Computed properties of Ag2ZnSiSSe3 (Cm)

Ag2ZnSiSSe3 was modelled from Ag2CdSiSSe3 (Cm) by replacing Cd by Zn.

We optimised the atoms and lattice with plane-wave r2SCAN in our DFT code, keeping the symmetry. We then ran the hybrid HSE06 (VASP) on the result. For comparison we relaxed it with PBEsol (our DFT code).

Computing times, on virtual CPUs of a shared AMD EPYC server
Method | k-points | One run
r2SCAN (our DFT code) | 7×7×6 | 4.3 min on 1 CPU
PBEsol (our DFT code) | 7×7×6 | 2.2 min on 1 CPU
r2SCAN+SOC (our DFT code) | 7×7×6 | 3.2 min on 4 CPUs
r2SCANh (VASP) | 3×3×3 | not given
HSE06 (VASP) | 6×6×6 | not given
One run is the wall time to compute the 8-atom cell from scratch, at fixed geometry with those k-points, plus any analysis of its bands, orbitals and charges, which differs between methods. HSE06 (VASP) takes its exact exchange from every second k-point along each axis. Semilocal runs correct the energies, forces and stresses of r2SCANh (VASP) for a coarse k-mesh, and a single run's time leaves them out.

The formation energy's elemental references include the S8 molecule.

{"space_group": "Cm (No. 8)", "abc_angstrom": [7.693, 7.801, 7.275], "angles": [90, 121.68, 90], "sites": [["Si", "2a", 0.0011, 0, 0.5146], ["S", "2a", 0.8727, 0, 0.7153], ["Se", "2a", 0.3512, 0, 0.7397], ["Se", "4b", 0.396, 0.2644, 0.2939], ["Ag", "4b", 0.0005, 0.2293, 0.0009], ["Zn", "2a", 0.5089, 0, 0.5152]]}

Zn has 1 S at 2.38 and 3 Se at 2.48 to 2.49 Å; Si has 1 S at 2.15 and 3 Se at 2.29 to 2.30 Å; Ag has 1 S at 2.52 and 3 Se at 2.64 to 2.66 Å.

At 0 K, r2SCAN finds no imaginary vibration at the zone centre.

Property | r2SCAN | HSE06 | PBEsol
Band gap (eV) | 0.96 | 1.57 | 0.46
Formation energy (eV/atom) | −0.474 | n/a | −0.359
Volume per atom (Å³) | 23.22 | n/a | 22.61
Harmonic-mean electron mass (m_e) | 0.154 | n/a | n/a
Highest TO phonon at Γ (cm⁻¹) | 466 | n/a | 457

In r2SCAN the gap is indirect; the valence edge is mainly Se p.